Relaxed structures: PbSrZrSnO6

Hydrostatic pressure was applied to PbSrZrSnO6. The atoms and the lattice relaxed at each pressure.

PbSrZrSnO6 (P4/mmm), at 2.5 GPa, relaxed in PBEsol (VASP):
{"group": "P4/mmm", "cell": {"a": 4.092, "c": 16.279}, "sites": [["O", "1a", 0, 0, 0], ["O", "1b", 0, 0, 0.5], ["O", "2g", 0, 0, 0.2532], ["O", "4i", 0, 0.5, 0.1224], ["O", "4i", 0, 0.5, 0.3781], ["Pb", "2h", 0.5, 0.5, 0.2538], ["Sn", "2g", 0, 0, 0.3764], ["Sr", "1c", 0.5, 0.5, 0], ["Sr", "1d", 0.5, 0.5, 0.5], ["Zr", "2g", 0, 0, 0.1259]]}

PbSrZrSnO6 (P4/mmm), at 5 GPa, relaxed in PBEsol (VASP):
{"group": "P4/mmm", "cell": {"a": 4.073, "c": 16.205}, "sites": [["O", "1a", 0, 0, 0], ["O", "1b", 0, 0, 0.5], ["O", "2g", 0, 0, 0.2533], ["O", "4i", 0, 0.5, 0.1223], ["O", "4i", 0, 0.5, 0.3781], ["Pb", "2h", 0.5, 0.5, 0.2536], ["Sn", "2g", 0, 0, 0.3765], ["Sr", "1c", 0.5, 0.5, 0], ["Sr", "1d", 0.5, 0.5, 0.5], ["Zr", "2g", 0, 0, 0.1259]]}

PbSrZrSnO6 (P4/mmm), at 7.5 GPa, relaxed in PBEsol (VASP):
{"group": "P4/mmm", "cell": {"a": 4.055, "c": 16.136}, "sites": [["O", "1a", 0, 0, 0], ["O", "1b", 0, 0, 0.5], ["O", "2g", 0, 0, 0.2533], ["O", "4i", 0, 0.5, 0.1222], ["O", "4i", 0, 0.5, 0.3782], ["Pb", "2h", 0.5, 0.5, 0.2534], ["Sn", "2g", 0, 0, 0.3765], ["Sr", "1c", 0.5, 0.5, 0], ["Sr", "1d", 0.5, 0.5, 0.5], ["Zr", "2g", 0, 0, 0.126]]}
